Relaxed structures: CdHg3ZnS5

Hydrostatic pressure was applied to CdHg3ZnS5. The atoms and the lattice relaxed at each pressure.

CdHg3ZnS5 (R3m), relaxed in r2SCAN (our DFT code):
{"group": "R3m", "cell": {"a": 4.094, "c": 50.742}, "sites": [["Cd", "3a", 0, 0, 0.6029], ["Hg", "3a", 0, 0, 0.2007], ["Hg", "3a", 0, 0, 0.396], ["Hg", "3a", 0, 0, 0.7985], ["S", "3a", 0, 0, 0.1508], ["S", "3a", 0, 0, 0.3458], ["S", "3a", 0, 0, 0.5531], ["S", "3a", 0, 0, 0.7485], ["S", "3a", 0, 0, 0.954], ["Zn", "3a", 0, 0, 0.9998]]}

CdHg3ZnS5 (R3m), relaxed in PBEsol (our DFT code):
{"group": "R3m", "cell": {"a": 4.064, "c": 50.233}, "sites": [["Cd", "3a", 0, 0, 0.3972], ["Hg", "3a", 0, 0, 0.2014], ["Hg", "3a", 0, 0, 0.6038], ["Hg", "3a", 0, 0, 0.7992], ["S", "3a", 0, 0, 0.0462], ["S", "3a", 0, 0, 0.2515], ["S", "3a", 0, 0, 0.4471], ["S", "3a", 0, 0, 0.6542], ["S", "3a", 0, 0, 0.8493], ["Zn", "3a", 0, 0, 0.0001]]}

CdHg3ZnS5 (R3m), relaxed in AM05 (VASP):
{"group": "R3m", "cell": {"a": 4.086, "c": 50.407}, "sites": [["Cd", "3a", 0, 0, 0.3972], ["Hg", "3a", 0, 0, 0.2013], ["Hg", "3a", 0, 0, 0.6037], ["Hg", "3a", 0, 0, 0.7992], ["S", "3a", 0, 0, 0.0462], ["S", "3a", 0, 0, 0.2515], ["S", "3a", 0, 0, 0.4472], ["S", "3a", 0, 0, 0.6542], ["S", "3a", 0, 0, 0.8493], ["Zn", "3a", 0, 0, 0.0002]]}

CdHg3ZnS5 (R3m), relaxed in BEEF-vdW (VASP):
{"group": "R3m", "cell": {"a": 4.178, "c": 51.711}, "sites": [["Cd", "3a", 0, 0, 0.6031], ["Hg", "3a", 0, 0, 0.201], ["Hg", "3a", 0, 0, 0.3959], ["Hg", "3a", 0, 0, 0.7986], ["S", "3a", 0, 0, 0.1509], ["S", "3a", 0, 0, 0.3455], ["S", "3a", 0, 0, 0.5534], ["S", "3a", 0, 0, 0.7484], ["S", "3a", 0, 0, 0.9538], ["Zn", "3a", 0, 0, 0.9995]]}

CdHg3ZnS5 (R3m), relaxed in r2SCAN+D3(BJ) (our DFT code):
{"group": "R3m", "cell": {"a": 4.069, "c": 50.551}, "sites": [["Cd", "3a", 0, 0, 0.3971], ["Hg", "3a", 0, 0, 0.2016], ["Hg", "3a", 0, 0, 0.6041], ["Hg", "3a", 0, 0, 0.7993], ["S", "3a", 0, 0, 0.0459], ["S", "3a", 0, 0, 0.2515], ["S", "3a", 0, 0, 0.4468], ["S", "3a", 0, 0, 0.6543], ["S", "3a", 0, 0, 0.8492], ["Zn", "3a", 0, 0, 0.0001]]}

CdHg3ZnS5 (R3m), relaxed in HSE06 (our DFT code):
{"group": "R3m", "cell": {"a": 4.106, "c": 50.622}, "sites": [["Cd", "3a", 0, 0, 0.3973], ["Hg", "3a", 0, 0, 0.2012], ["Hg", "3a", 0, 0, 0.6035], ["Hg", "3a", 0, 0, 0.7993], ["S", "3a", 0, 0, 0.0464], ["S", "3a", 0, 0, 0.2515], ["S", "3a", 0, 0, 0.4474], ["S", "3a", 0, 0, 0.6538], ["S", "3a", 0, 0, 0.8495], ["Zn", "3a", 0, 0, 0.0001]]}

CdHg3ZnS5 (R3m), relaxed in r2SCAN50 (our DFT code):
{"group": "R3m", "cell": {"a": 4.068, "c": 50.194}, "sites": [["Cd", "3a", 0, 0, 0.6026], ["Hg", "3a", 0, 0, 0.2006], ["Hg", "3a", 0, 0, 0.3967], ["Hg", "3a", 0, 0, 0.7988], ["S", "3a", 0, 0, 0.1504], ["S", "3a", 0, 0, 0.3464], ["S", "3a", 0, 0, 0.5524], ["S", "3a", 0, 0, 0.7486], ["S", "3a", 0, 0, 0.9536], ["Zn", "3a", 0, 0, 0]]}

CdHg3ZnS5 (R3m), relaxed in LDA (CP2K):
{"group": "R3m", "cell": {"a": 4.031, "c": 49.934}, "sites": [["Cd", "3a", 0, 0, 0.3972], ["Hg", "3a", 0, 0, 0.2015], ["Hg", "3a", 0, 0, 0.6039], ["Hg", "3a", 0, 0, 0.7994], ["S", "3a", 0, 0, 0.0458], ["S", "3a", 0, 0, 0.2515], ["S", "3a", 0, 0, 0.4472], ["S", "3a", 0, 0, 0.6542], ["S", "3a", 0, 0, 0.8493], ["Zn", "3a", 0, 0, 0.9998]]}

CdHg3ZnS5 (R3m), at 0.5 GPa, relaxed in r2SCAN (our DFT code):
{"group": "R3m", "cell": {"a": 4.081, "c": 50.648}, "sites": [["Cd", "3a", 0, 0, 0.6029], ["Hg", "3a", 0, 0, 0.2007], ["Hg", "3a", 0, 0, 0.3959], ["Hg", "3a", 0, 0, 0.7984], ["S", "3a", 0, 0, 0.1508], ["S", "3a", 0, 0, 0.3457], ["S", "3a", 0, 0, 0.5531], ["S", "3a", 0, 0, 0.7485], ["S", "3a", 0, 0, 0.954], ["Zn", "3a", 0, 0, 0.9998]]}

CdHg3ZnS5 (R3m), at 0.5 GPa, relaxed in PBEsol (our DFT code):
{"group": "R3m", "cell": {"a": 4.052, "c": 50.132}, "sites": [["Cd", "3a", 0, 0, 0.3972], ["Hg", "3a", 0, 0, 0.2014], ["Hg", "3a", 0, 0, 0.6039], ["Hg", "3a", 0, 0, 0.7992], ["S", "3a", 0, 0, 0.0461], ["S", "3a", 0, 0, 0.2515], ["S", "3a", 0, 0, 0.4471], ["S", "3a", 0, 0, 0.6542], ["S", "3a", 0, 0, 0.8493], ["Zn", "3a", 0, 0, 0.0001]]}

CdHg3ZnS5 (R3m), at 0.5 GPa, relaxed in BEEF-vdW (VASP):
{"group": "R3m", "cell": {"a": 4.162, "c": 51.572}, "sites": [["Cd", "3a", 0, 0, 0.3969], ["Hg", "3a", 0, 0, 0.2015], ["Hg", "3a", 0, 0, 0.6042], ["Hg", "3a", 0, 0, 0.799], ["S", "3a", 0, 0, 0.0461], ["S", "3a", 0, 0, 0.2516], ["S", "3a", 0, 0, 0.4466], ["S", "3a", 0, 0, 0.6545], ["S", "3a", 0, 0, 0.8491], ["Zn", "3a", 0, 0, 0.0005]]}

CdHg3ZnS5 (R3m), at 0.5 GPa, relaxed in r2SCAN+D3(BJ) (our DFT code):
{"group": "R3m", "cell": {"a": 4.057, "c": 50.46}, "sites": [["Cd", "3a", 0, 0, 0.3971], ["Hg", "3a", 0, 0, 0.2016], ["Hg", "3a", 0, 0, 0.6042], ["Hg", "3a", 0, 0, 0.7994], ["S", "3a", 0, 0, 0.0459], ["S", "3a", 0, 0, 0.2515], ["S", "3a", 0, 0, 0.4468], ["S", "3a", 0, 0, 0.6543], ["S", "3a", 0, 0, 0.8491], ["Zn", "3a", 0, 0, 0.0001]]}

CdHg3ZnS5 (R3m), at 0.5 GPa, relaxed in HSE06 (our DFT code):
{"group": "R3m", "cell": {"a": 4.094, "c": 50.505}, "sites": [["Cd", "3a", 0, 0, 0.6027], ["Hg", "3a", 0, 0, 0.2007], ["Hg", "3a", 0, 0, 0.3965], ["Hg", "3a", 0, 0, 0.7987], ["S", "3a", 0, 0, 0.1506], ["S", "3a", 0, 0, 0.3461], ["S", "3a", 0, 0, 0.5526], ["S", "3a", 0, 0, 0.7485], ["S", "3a", 0, 0, 0.9536], ["Zn", "3a", 0, 0, 0.9999]]}

CdHg3ZnS5 (R3m), at 0.5 GPa, relaxed in r2SCAN50 (our DFT code):
{"group": "R3m", "cell": {"a": 4.057, "c": 50.097}, "sites": [["Cd", "3a", 0, 0, 0.6026], ["Hg", "3a", 0, 0, 0.2006], ["Hg", "3a", 0, 0, 0.3966], ["Hg", "3a", 0, 0, 0.7987], ["S", "3a", 0, 0, 0.1505], ["S", "3a", 0, 0, 0.3463], ["S", "3a", 0, 0, 0.5524], ["S", "3a", 0, 0, 0.7486], ["S", "3a", 0, 0, 0.9536], ["Zn", "3a", 0, 0, 0]]}

CdHg3ZnS5 (R3m), at 0.5 GPa, relaxed in LDA (CP2K):
{"group": "R3m", "cell": {"a": 4.02, "c": 49.843}, "sites": [["Cd", "3a", 0, 0, 0.3972], ["Hg", "3a", 0, 0, 0.2016], ["Hg", "3a", 0, 0, 0.604], ["Hg", "3a", 0, 0, 0.7994], ["S", "3a", 0, 0, 0.0458], ["S", "3a", 0, 0, 0.2516], ["S", "3a", 0, 0, 0.4472], ["S", "3a", 0, 0, 0.6543], ["S", "3a", 0, 0, 0.8493], ["Zn", "3a", 0, 0, 0.9998]]}

CdHg3ZnS5 (R3m), at 1 GPa, relaxed in r2SCAN (our DFT code):
{"group": "R3m", "cell": {"a": 4.069, "c": 50.554}, "sites": [["Cd", "3a", 0, 0, 0.6029], ["Hg", "3a", 0, 0, 0.2007], ["Hg", "3a", 0, 0, 0.3959], ["Hg", "3a", 0, 0, 0.7984], ["S", "3a", 0, 0, 0.1508], ["S", "3a", 0, 0, 0.3457], ["S", "3a", 0, 0, 0.5532], ["S", "3a", 0, 0, 0.7485], ["S", "3a", 0, 0, 0.9541], ["Zn", "3a", 0, 0, 0.9999]]}

CdHg3ZnS5 (R3m), at 1 GPa, relaxed in PBEsol (our DFT code):
{"group": "R3m", "cell": {"a": 4.041, "c": 50.043}, "sites": [["Cd", "3a", 0, 0, 0.6028], ["Hg", "3a", 0, 0, 0.2008], ["Hg", "3a", 0, 0, 0.396], ["Hg", "3a", 0, 0, 0.7985], ["S", "3a", 0, 0, 0.1508], ["S", "3a", 0, 0, 0.3457], ["S", "3a", 0, 0, 0.553], ["S", "3a", 0, 0, 0.7485], ["S", "3a", 0, 0, 0.9539], ["Zn", "3a", 0, 0, 0]]}

CdHg3ZnS5 (R3m), at 1 GPa, relaxed in BEEF-vdW (VASP):
{"group": "R3m", "cell": {"a": 4.147, "c": 51.443}, "sites": [["Cd", "3a", 0, 0, 0.3969], ["Hg", "3a", 0, 0, 0.2015], ["Hg", "3a", 0, 0, 0.6042], ["Hg", "3a", 0, 0, 0.7991], ["S", "3a", 0, 0, 0.0461], ["S", "3a", 0, 0, 0.2516], ["S", "3a", 0, 0, 0.4466], ["S", "3a", 0, 0, 0.6546], ["S", "3a", 0, 0, 0.8491], ["Zn", "3a", 0, 0, 0.0004]]}

CdHg3ZnS5 (R3m), at 1 GPa, relaxed in r2SCAN+D3(BJ) (our DFT code):
{"group": "R3m", "cell": {"a": 4.046, "c": 50.376}, "sites": [["Cd", "3a", 0, 0, 0.6029], ["Hg", "3a", 0, 0, 0.2006], ["Hg", "3a", 0, 0, 0.3957], ["Hg", "3a", 0, 0, 0.7983], ["S", "3a", 0, 0, 0.1509], ["S", "3a", 0, 0, 0.3457], ["S", "3a", 0, 0, 0.5533], ["S", "3a", 0, 0, 0.7485], ["S", "3a", 0, 0, 0.9542], ["Zn", "3a", 0, 0, 0.9999]]}

CdHg3ZnS5 (R3m), at 1 GPa, relaxed in HSE06 (our DFT code):
{"group": "R3m", "cell": {"a": 4.083, "c": 50.398}, "sites": [["Cd", "3a", 0, 0, 0.6027], ["Hg", "3a", 0, 0, 0.2007], ["Hg", "3a", 0, 0, 0.3964], ["Hg", "3a", 0, 0, 0.7987], ["S", "3a", 0, 0, 0.1506], ["S", "3a", 0, 0, 0.3461], ["S", "3a", 0, 0, 0.5526], ["S", "3a", 0, 0, 0.7485], ["S", "3a", 0, 0, 0.9537], ["Zn", "3a", 0, 0, 0.9999]]}

CdHg3ZnS5 (R3m), at 1 GPa, relaxed in r2SCAN50 (our DFT code):
{"group": "R3m", "cell": {"a": 4.047, "c": 50.005}, "sites": [["Cd", "3a", 0, 0, 0.6026], ["Hg", "3a", 0, 0, 0.2006], ["Hg", "3a", 0, 0, 0.3966], ["Hg", "3a", 0, 0, 0.7987], ["S", "3a", 0, 0, 0.1505], ["S", "3a", 0, 0, 0.3463], ["S", "3a", 0, 0, 0.5524], ["S", "3a", 0, 0, 0.7486], ["S", "3a", 0, 0, 0.9537], ["Zn", "3a", 0, 0, 0.0001]]}

CdHg3ZnS5 (R3m), at 1 GPa, relaxed in LDA (CP2K):
{"group": "R3m", "cell": {"a": 4.009, "c": 49.757}, "sites": [["Cd", "3a", 0, 0, 0.6028], ["Hg", "3a", 0, 0, 0.2006], ["Hg", "3a", 0, 0, 0.3959], ["Hg", "3a", 0, 0, 0.7984], ["S", "3a", 0, 0, 0.1507], ["S", "3a", 0, 0, 0.3457], ["S", "3a", 0, 0, 0.5529], ["S", "3a", 0, 0, 0.7485], ["S", "3a", 0, 0, 0.9543], ["Zn", "3a", 0, 0, 0.0003]]}

CdHg3ZnS5 (R3m), at 1.5 GPa, relaxed in r2SCAN (our DFT code):
{"group": "R3m", "cell": {"a": 4.057, "c": 50.466}, "sites": [["Cd", "3a", 0, 0, 0.6029], ["Hg", "3a", 0, 0, 0.2006], ["Hg", "3a", 0, 0, 0.3958], ["Hg", "3a", 0, 0, 0.7984], ["S", "3a", 0, 0, 0.1509], ["S", "3a", 0, 0, 0.3457], ["S", "3a", 0, 0, 0.5532], ["S", "3a", 0, 0, 0.7485], ["S", "3a", 0, 0, 0.9541], ["Zn", "3a", 0, 0, 0.9999]]}

CdHg3ZnS5 (R3m), at 1.5 GPa, relaxed in PBEsol (our DFT code):
{"group": "R3m", "cell": {"a": 4.029, "c": 49.947}, "sites": [["Cd", "3a", 0, 0, 0.3972], ["Hg", "3a", 0, 0, 0.2015], ["Hg", "3a", 0, 0, 0.604], ["Hg", "3a", 0, 0, 0.7993], ["S", "3a", 0, 0, 0.0461], ["S", "3a", 0, 0, 0.2515], ["S", "3a", 0, 0, 0.447], ["S", "3a", 0, 0, 0.6543], ["S", "3a", 0, 0, 0.8492], ["Zn", "3a", 0, 0, 0]]}

CdHg3ZnS5 (R3m), at 1.5 GPa, relaxed in BEEF-vdW (VASP):
{"group": "R3m", "cell": {"a": 4.133, "c": 51.322}, "sites": [["Cd", "3a", 0, 0, 0.6031], ["Hg", "3a", 0, 0, 0.2009], ["Hg", "3a", 0, 0, 0.3957], ["Hg", "3a", 0, 0, 0.7984], ["S", "3a", 0, 0, 0.151], ["S", "3a", 0, 0, 0.3454], ["S", "3a", 0, 0, 0.5535], ["S", "3a", 0, 0, 0.7484], ["S", "3a", 0, 0, 0.954], ["Zn", "3a", 0, 0, 0.9996]]}

CdHg3ZnS5 (R3m), at 1.5 GPa, relaxed in r2SCAN+D3(BJ) (our DFT code):
{"group": "R3m", "cell": {"a": 4.034, "c": 50.297}, "sites": [["Cd", "3a", 0, 0, 0.6029], ["Hg", "3a", 0, 0, 0.2006], ["Hg", "3a", 0, 0, 0.3957], ["Hg", "3a", 0, 0, 0.7983], ["S", "3a", 0, 0, 0.1509], ["S", "3a", 0, 0, 0.3457], ["S", "3a", 0, 0, 0.5533], ["S", "3a", 0, 0, 0.7485], ["S", "3a", 0, 0, 0.9542], ["Zn", "3a", 0, 0, 0]]}

CdHg3ZnS5 (R3m), at 1.5 GPa, relaxed in HSE06 (our DFT code):
{"group": "R3m", "cell": {"a": 4.072, "c": 50.296}, "sites": [["Cd", "3a", 0, 0, 0.6027], ["Hg", "3a", 0, 0, 0.2007], ["Hg", "3a", 0, 0, 0.3964], ["Hg", "3a", 0, 0, 0.7987], ["S", "3a", 0, 0, 0.1506], ["S", "3a", 0, 0, 0.3461], ["S", "3a", 0, 0, 0.5527], ["S", "3a", 0, 0, 0.7485], ["S", "3a", 0, 0, 0.9537], ["Zn", "3a", 0, 0, 0]]}

CdHg3ZnS5 (R3m), at 1.5 GPa, relaxed in r2SCAN50 (our DFT code):
{"group": "R3m", "cell": {"a": 4.037, "c": 49.917}, "sites": [["Cd", "3a", 0, 0, 0.6026], ["Hg", "3a", 0, 0, 0.2006], ["Hg", "3a", 0, 0, 0.3965], ["Hg", "3a", 0, 0, 0.7987], ["S", "3a", 0, 0, 0.1505], ["S", "3a", 0, 0, 0.3463], ["S", "3a", 0, 0, 0.5525], ["S", "3a", 0, 0, 0.7486], ["S", "3a", 0, 0, 0.9537], ["Zn", "3a", 0, 0, 0.0001]]}

CdHg3ZnS5 (R3m), at 1.5 GPa, relaxed in LDA (CP2K):
{"group": "R3m", "cell": {"a": 3.998, "c": 49.677}, "sites": [["Cd", "3a", 0, 0, 0.6028], ["Hg", "3a", 0, 0, 0.2006], ["Hg", "3a", 0, 0, 0.3959], ["Hg", "3a", 0, 0, 0.7984], ["S", "3a", 0, 0, 0.1507], ["S", "3a", 0, 0, 0.3457], ["S", "3a", 0, 0, 0.5529], ["S", "3a", 0, 0, 0.7485], ["S", "3a", 0, 0, 0.9543], ["Zn", "3a", 0, 0, 0.0003]]}

CdHg3ZnS5 (R3m), at 2 GPa, relaxed in r2SCAN (our DFT code):
{"group": "R3m", "cell": {"a": 4.046, "c": 50.385}, "sites": [["Cd", "3a", 0, 0, 0.6029], ["Hg", "3a", 0, 0, 0.2006], ["Hg", "3a", 0, 0, 0.3957], ["Hg", "3a", 0, 0, 0.7983], ["S", "3a", 0, 0, 0.1509], ["S", "3a", 0, 0, 0.3457], ["S", "3a", 0, 0, 0.5533], ["S", "3a", 0, 0, 0.7485], ["S", "3a", 0, 0, 0.9542], ["Zn", "3a", 0, 0, 0.9999]]}

CdHg3ZnS5 (R3m), at 2 GPa, relaxed in PBEsol (our DFT code):
{"group": "R3m", "cell": {"a": 4.018, "c": 49.862}, "sites": [["Cd", "3a", 0, 0, 0.6029], ["Hg", "3a", 0, 0, 0.2007], ["Hg", "3a", 0, 0, 0.3959], ["Hg", "3a", 0, 0, 0.7984], ["S", "3a", 0, 0, 0.1508], ["S", "3a", 0, 0, 0.3457], ["S", "3a", 0, 0, 0.5531], ["S", "3a", 0, 0, 0.7485], ["S", "3a", 0, 0, 0.954], ["Zn", "3a", 0, 0, 0]]}

CdHg3ZnS5 (R3m), at 2 GPa, relaxed in AM05 (VASP):
{"group": "R3m", "cell": {"a": 4.039, "c": 49.989}, "sites": [["Cd", "3a", 0, 0, 0.3971], ["Hg", "3a", 0, 0, 0.2015], ["Hg", "3a", 0, 0, 0.604], ["Hg", "3a", 0, 0, 0.7992], ["S", "3a", 0, 0, 0.0461], ["S", "3a", 0, 0, 0.2515], ["S", "3a", 0, 0, 0.447], ["S", "3a", 0, 0, 0.6543], ["S", "3a", 0, 0, 0.8493], ["Zn", "3a", 0, 0, 0]]}

CdHg3ZnS5 (R3m), at 2 GPa, relaxed in BEEF-vdW (VASP):
{"group": "R3m", "cell": {"a": 4.12, "c": 51.21}, "sites": [["Cd", "3a", 0, 0, 0.6031], ["Hg", "3a", 0, 0, 0.2009], ["Hg", "3a", 0, 0, 0.3957], ["Hg", "3a", 0, 0, 0.7984], ["S", "3a", 0, 0, 0.151], ["S", "3a", 0, 0, 0.3454], ["S", "3a", 0, 0, 0.5535], ["S", "3a", 0, 0, 0.7484], ["S", "3a", 0, 0, 0.954], ["Zn", "3a", 0, 0, 0.9997]]}

CdHg3ZnS5 (R3m), at 2 GPa, relaxed in r2SCAN+D3(BJ) (our DFT code):
{"group": "R3m", "cell": {"a": 4.023, "c": 50.224}, "sites": [["Cd", "3a", 0, 0, 0.6029], ["Hg", "3a", 0, 0, 0.2005], ["Hg", "3a", 0, 0, 0.3956], ["Hg", "3a", 0, 0, 0.7982], ["S", "3a", 0, 0, 0.1509], ["S", "3a", 0, 0, 0.3457], ["S", "3a", 0, 0, 0.5533], ["S", "3a", 0, 0, 0.7485], ["S", "3a", 0, 0, 0.9543], ["Zn", "3a", 0, 0, 0]]}

CdHg3ZnS5 (R3m), at 2 GPa, relaxed in HSE06 (our DFT code):
{"group": "R3m", "cell": {"a": 4.061, "c": 50.199}, "sites": [["Cd", "3a", 0, 0, 0.6027], ["Hg", "3a", 0, 0, 0.2007], ["Hg", "3a", 0, 0, 0.3963], ["Hg", "3a", 0, 0, 0.7986], ["S", "3a", 0, 0, 0.1506], ["S", "3a", 0, 0, 0.346], ["S", "3a", 0, 0, 0.5527], ["S", "3a", 0, 0, 0.7485], ["S", "3a", 0, 0, 0.9537], ["Zn", "3a", 0, 0, 0]]}

CdHg3ZnS5 (R3m), at 2 GPa, relaxed in r2SCAN50 (our DFT code):
{"group": "R3m", "cell": {"a": 4.028, "c": 49.834}, "sites": [["Cd", "3a", 0, 0, 0.6026], ["Hg", "3a", 0, 0, 0.2005], ["Hg", "3a", 0, 0, 0.3965], ["Hg", "3a", 0, 0, 0.7986], ["S", "3a", 0, 0, 0.1505], ["S", "3a", 0, 0, 0.3463], ["S", "3a", 0, 0, 0.5525], ["S", "3a", 0, 0, 0.7486], ["S", "3a", 0, 0, 0.9537], ["Zn", "3a", 0, 0, 0.0001]]}

CdHg3ZnS5 (R3m), at 2 GPa, relaxed in LDA (CP2K):
{"group": "R3m", "cell": {"a": 3.988, "c": 49.601}, "sites": [["Cd", "3a", 0, 0, 0.6028], ["Hg", "3a", 0, 0, 0.2006], ["Hg", "3a", 0, 0, 0.3958], ["Hg", "3a", 0, 0, 0.7983], ["S", "3a", 0, 0, 0.1508], ["S", "3a", 0, 0, 0.3457], ["S", "3a", 0, 0, 0.5529], ["S", "3a", 0, 0, 0.7485], ["S", "3a", 0, 0, 0.9544], ["Zn", "3a", 0, 0, 0.0004]]}
